Relaxed structures: Pt2Pd3Cu

Films of Pt2Pd3Cu were cut with (110) or (101) faces. Each has the bulk's composition, and bare surfaces. Indices refer to the conventional cell of the ordered crystal (P4/mmm). On the tetragonal axes of the simpler crystal in which Cu and Pt aren't told apart, (110) is of the type {110} and (101) is of the type {301}. The in-plane lattice was held at the bulk's, and all atoms relaxed.

The (101) surface of Pt2Pd3Cu (P4/mmm), 10.7 Å film, relaxed in r2SCAN:
24
Lattice="11.7419 0 0 0 2.7574 0 0 0 22.8551" pbc="T T F"
Pd 7.204 0 6.589
Pt 1.398 1.379 6.732
Pd 10.94 0 7.307
Cu 5.193 1.379 7.468
Pt 8.847 1.379 8.25
Pd 3.203 0 8.264
Pd 6.596 0 9.195
Pt 0.909 1.379 9.272
Cu 4.546 1.379 10.044
Pd 10.389 0 10.067
Pd 2.585 0 11.031
Pt 8.178 1.379 11.01
Pd 5.867 0 11.824
Pt 0.273 1.379 11.845
Pd 9.805 0 12.788
Cu 3.906 1.379 12.811
Pt 7.543 1.379 13.583
Pd 1.856 0 13.66
Pd 5.249 0 14.591
Pt 11.346 1.379 14.606
Cu 3.259 1.379 15.387
Pd 9.253 0 15.548
Pt 7.054 1.379 16.123
Pd 1.248 0 16.266

The (101) surface of Pt2Pd3Cu (P4/mmm), 10.7 Å film, relaxed in PBEsol:
24
Lattice="11.5992 0 0 0 2.746 0 0 0 22.8551" pbc="T T F"
Pd 7.148 0 6.615
Pt 1.417 1.373 6.737
Pd 10.839 0 7.348
Cu 5.138 1.373 7.474
Pd 3.163 0 8.29
Pt 8.752 1.373 8.275
Pd 6.52 0 9.201
Pt 0.903 1.373 9.274
Pd 10.27 0 10.079
Cu 4.493 1.373 10.059
Pd 2.537 0 11.032
Pt 8.08 1.373 11.002
Pd 5.812 0 11.824
Pt 0.268 1.373 11.853
Pd 9.677 0 12.776
Cu 3.856 1.373 12.796
Pt 7.445 1.373 13.581
Pd 1.829 0 13.654
Pd 5.185 0 14.565
Pt 11.196 1.373 14.58
Cu 3.211 1.373 15.382
Pd 9.109 0 15.507
Pt 6.932 1.373 16.118
Pd 1.2 0 16.24
